Computed properties of Hf3TiSe8 (C2/m)

The starting structure is that of HfSe2 (P-3m1), with 1/4 of the Hf replaced by Ti in one ordered arrangement.

Method
We optimised the atoms and lattice with plane-wave PBE+D3(BJ) in GPAW, keeping the symmetry. For comparison we relaxed it with the machine-learned potential PET-MAD-S 1.6+D3(BJ).

Computing times, on virtual CPUs of a shared server
Method | k-points | One run
PBE+D3(BJ) (GPAW) | 4×4×4 | 2.2 min on 6 CPUs
PET-MAD-S 1.6+D3(BJ) | n/a | under 1 s on 1 CPU
One run is the wall time to compute the 12-atom cell from scratch, at fixed geometry with those k-points, plus any analysis of its bands, orbitals and charges, which differs between methods.

A review of the runs doubts the band gap from PBE+D3(BJ) (GPAW), as the cell's symmetry or starting geometry may have kept it from a lower structure.

Structure
data_Hf3TiSe8
_symmetry_space_group_name_H-M 'C2/m'
_symmetry_Int_Tables_number 12
_cell_length_a 12.023
_cell_length_b 7.329
_cell_length_c 8.743
_cell_angle_alpha 90
_cell_angle_beta 133.44
_cell_angle_gamma 90
loop_
_atom_site_label
_atom_site_fract_x
_atom_site_fract_y
_atom_site_fract_z
Ti1 0 0.5 0
Se1 0.4505 0.2429 0.1619
Se2 0.3004 0 0.3331
Se3 0.2073 0 0.6761
Hf1 0 0 0
Hf2 0.25 0.25 0.5

Hf has 6 Se at 2.66 Å; Ti has 6 Se at 2.58 to 2.59 Å.

Properties
Property | Method and value
Formation energy (eV/atom) | PBE+D3(BJ) gives −1.267, PET-MAD-S 1.6+D3(BJ) gives −1.479
Volume per atom (Å³) | PBE+D3(BJ) gives 23.31, PET-MAD-S 1.6+D3(BJ) gives 24.22
Bulk modulus (GPa) | PET-MAD-S 1.6+D3(BJ) gives 36

It has no band gap in PBE+D3(BJ).

Stability
At 0 K, PET-MAD-S 1.6+D3(BJ) finds no imaginary vibration at the zone centre.